Computed properties of FePd3Cu (C2/m)

The starting structure is a calculated one from the Alexandria database (agm005743131).

How was it computed?
PBEsol: plane-wave DFT (VASP), gave the structure
PET-OMat-S: machine-learned potential, relaxed for itself
r2SCAN: meta-GGA DFT (VASP), at the PBEsol geometry
BEEF-vdW: plane-wave DFT (VASP), at the PBEsol geometry

Computing times, on virtual CPUs of a shared Intel Xeon server
Method | k-points | One run
PBEsol (VASP) | 11×11×4 | not given
BEEF-vdW (VASP) | 11×11×4 | not given
r2SCAN (VASP) | 11×11×4 | not given
PET-OMat-S | n/a | under 1 s on 1 CPU
PBEsol+DMFT (w2dynamics) | 14×14×4 | 21 min on 16 CPUs
One run is the wall time to compute the 10-atom cell from scratch, at fixed geometry with those k-points, plus any analysis of its bands, orbitals and charges, which differs between methods. DMFT's k-points and times are for primitive cells, which can have fewer atoms, and one run covers its bands and all the iterations of its loop.

BEEF-vdW is a GGA with nonlocal correlation for dispersion forces, fitted with surface chemistry in mind. The density of states is a broadened average over interpolated bands, and can be 20% or more from the value at the Fermi level itself. The spins were started parallel, and another order may lie lower.

Where are the atoms?
Monoclinic, C2/m (No. 12), with a = 11.056 Å, b = 2.732 Å, c = 8.996 Å, β = 99.3°
Fe 4i (0.1538, 0, 0.461)
Cu 4i (0.0503, 0, 0.147)
Pd 4i (0.2581, 0, 0.742), 4i (0.3553, 0, 0.050), 4i (0.4583, 0, 0.350)

What does the calculation predict?
Property | Method and value
Formation energy (eV/atom) | PBEsol gives −0.078, PET-OMat-S gives −0.098
Spin moment per atom (μB) | PBEsol gives 0.73, r2SCAN gives 0.76, BEEF-vdW gives 0.73
Volume per atom (Å³) | PBEsol gives 13.41, PET-OMat-S gives 13.64
Bulk modulus (GPa) | PET-OMat-S gives 177
Density of states within 0.4 eV of E_F (states/eV per atom) | PBEsol gives 0.83, r2SCAN gives 0.64, BEEF-vdW gives 0.76

It has no band gap in PBEsol, and the states at the Fermi level are mainly Pd d and Fe d. Dynamical mean-field theory (PBEsol+DMFT in w2dynamics; U = 6.6 eV and J = 0.82 eV on Fe d; U = 5.1 eV and J = 0.7 eV on Pd d) describes the paramagnet at 600 K. Such results depend on U and J. The paramagnet is a metal whose carriers scatter strongly off the large moments of Fe, so no mass enhancement is given. It has unscreened d moments of up to 2.8 μB.

What is known of its stability?
At 0 K, PET-OMat-S finds no imaginary vibration in a supercell of 80 atoms.